Relaxed structures: Cd4SSeTe2

The S and Se atoms of Cd4SSeTe2 were arranged in different patterns on the sites that they share. All patterns used one cell of 16 atoms with 4 of these sites, and the atoms and the lattice relaxed.

Cd4SSeTe2 (Fmm2), relaxed in PBEsol (VASP):
{"group": "Fmm2", "cell": {"a": 8.821, "b": 8.825, "c": 12.402}, "sites": [["Cd", "8c", 0, 0.2425, 0.6375], ["Cd", "8d", 0.2424, 0, 0.864], ["S", "4a", 0, 0, 0.7507], ["Se", "4a", 0, 0, 0.2507], ["Te", "8b", 0.25, 0.25, 0.0007]]}
